Relaxed structures: Ba4SbTe2I

In Ba4SbTe2I, every Sb atom was replaced by As or Bi. Each began in the structure of Ba4SbTe2I, and the atoms and the lattice relaxed within its symmetry.

Ba4SbTe2I (I4/mmm), relaxed in LDA (VASP):
{"group": "I4/mmm", "cell": {"a": 6.878, "c": 13.859}, "sites": [["Ba", "4c", 0, 0.5, 0], ["Ba", "4e", 0, 0, 0.2388], ["I", "2b", 0, 0, 0.5], ["Sb", "2a", 0, 0, 0], ["Te", "4d", 0, 0.5, 0.25]]}

Ba4SbTe2I (I4/mmm), relaxed in LAK (VASP):
{"group": "I4/mmm", "cell": {"a": 7.163, "c": 14.473}, "sites": [["Ba", "4c", 0, 0.5, 0], ["Ba", "4e", 0, 0, 0.2352], ["I", "2b", 0, 0, 0.5], ["Sb", "2a", 0, 0, 0], ["Te", "4d", 0, 0.5, 0.25]]}

Ba4SbTe2I (I4/mmm), relaxed in mBEEF (VASP):
{"group": "I4/mmm", "cell": {"a": 7.108, "c": 14.407}, "sites": [["Ba", "4c", 0, 0.5, 0], ["Ba", "4e", 0, 0, 0.2326], ["I", "2b", 0, 0, 0.5], ["Sb", "2a", 0, 0, 0], ["Te", "4d", 0, 0.5, 0.25]]}

Ba4AsTe2I (I4/mmm), relaxed in PBEsol (GPAW):
{"group": "I4/mmm", "cell": {"a": 6.877, "c": 13.915}, "sites": [["As", "2a", 0, 0, 0], ["Ba", "4c", 0, 0.5, 0], ["Ba", "4e", 0, 0, 0.2271], ["I", "2b", 0, 0, 0.5], ["Te", "4d", 0, 0.5, 0.25]]}

Ba4AsTe2I (I4/mmm), relaxed in LAK (VASP):
{"group": "I4/mmm", "cell": {"a": 7.062, "c": 14.303}, "sites": [["As", "2a", 0, 0, 0], ["Ba", "4c", 0, 0.5, 0], ["Ba", "4e", 0, 0, 0.2238], ["I", "2b", 0, 0, 0.5], ["Te", "4d", 0, 0.5, 0.25]]}

Ba4AsTe2I (I4/mmm), relaxed in mBEEF (VASP):
{"group": "I4/mmm", "cell": {"a": 7.015, "c": 14.242}, "sites": [["As", "2a", 0, 0, 0], ["Ba", "4c", 0, 0.5, 0], ["Ba", "4e", 0, 0, 0.2215], ["I", "2b", 0, 0, 0.5], ["Te", "4d", 0, 0.5, 0.25]]}

Ba4BiTe2I (I4/mmm), relaxed in PBEsol (GPAW):
{"group": "I4/mmm", "cell": {"a": 6.994, "c": 14.091}, "sites": [["Ba", "4c", 0, 0.5, 0], ["Ba", "4e", 0, 0, 0.2402], ["Bi", "2a", 0, 0, 0], ["I", "2b", 0, 0, 0.5], ["Te", "4d", 0, 0.5, 0.25]]}

Ba4BiTe2I (I4/mmm), relaxed in LDA (VASP):
{"group": "I4/mmm", "cell": {"a": 6.905, "c": 13.895}, "sites": [["Ba", "4c", 0, 0.5, 0], ["Ba", "4e", 0, 0, 0.2416], ["Bi", "2a", 0, 0, 0], ["I", "2b", 0, 0, 0.5], ["Te", "4d", 0, 0.5, 0.25]]}

Ba4BiTe2I (I4/mmm), relaxed in LAK (VASP):
{"group": "I4/mmm", "cell": {"a": 7.195, "c": 14.508}, "sites": [["Ba", "4c", 0, 0.5, 0], ["Ba", "4e", 0, 0, 0.2382], ["Bi", "2a", 0, 0, 0], ["I", "2b", 0, 0, 0.5], ["Te", "4d", 0, 0.5, 0.25]]}

Ba4BiTe2I (I4/mmm), relaxed in mBEEF (VASP):
{"group": "I4/mmm", "cell": {"a": 7.134, "c": 14.434}, "sites": [["Ba", "4c", 0, 0.5, 0], ["Ba", "4e", 0, 0, 0.2353], ["Bi", "2a", 0, 0, 0], ["I", "2b", 0, 0, 0.5], ["Te", "4d", 0, 0.5, 0.25]]}

Ba4AsTe2I (I4/mmm), held on the lattice of Ba4SbTe2I, relaxed in r2SCAN (VASP):
{"group": "I4/mmm", "cell": {"a": 7.074, "c": 14.293}, "sites": [["As", "2a", 0, 0, 0], ["Ba", "4c", 0, 0.5, 0], ["Ba", "4e", 0, 0, 0.2234], ["I", "2b", 0, 0, 0.5], ["Te", "4d", 0, 0.5, 0.25]]}

Ba4AsTe2I (I4/mmm), held on the lattice of Ba4SbTe2I, relaxed in PBEsol (GPAW):
{"group": "I4/mmm", "cell": {"a": 6.964, "c": 14.052}, "sites": [["As", "2a", 0, 0, 0], ["Ba", "4c", 0, 0.5, 0], ["Ba", "4e", 0, 0, 0.2257], ["I", "2b", 0, 0, 0.5], ["Te", "4d", 0, 0.5, 0.25]]}

Ba4AsTe2I (I4/mmm), held on the lattice of Ba4SbTe2I, relaxed in LAK (VASP):
{"group": "I4/mmm", "cell": {"a": 7.163, "c": 14.473}, "sites": [["As", "2a", 0, 0, 0], ["Ba", "4c", 0, 0.5, 0], ["Ba", "4e", 0, 0, 0.2221], ["I", "2b", 0, 0, 0.5], ["Te", "4d", 0, 0.5, 0.25]]}

Ba4AsTe2I (I4/mmm), held on the lattice of Ba4SbTe2I, relaxed in mBEEF (VASP):
{"group": "I4/mmm", "cell": {"a": 7.11, "c": 14.412}, "sites": [["As", "2a", 0, 0, 0], ["Ba", "4c", 0, 0.5, 0], ["Ba", "4e", 0, 0, 0.2198], ["I", "2b", 0, 0, 0.5], ["Te", "4d", 0, 0.5, 0.25]]}
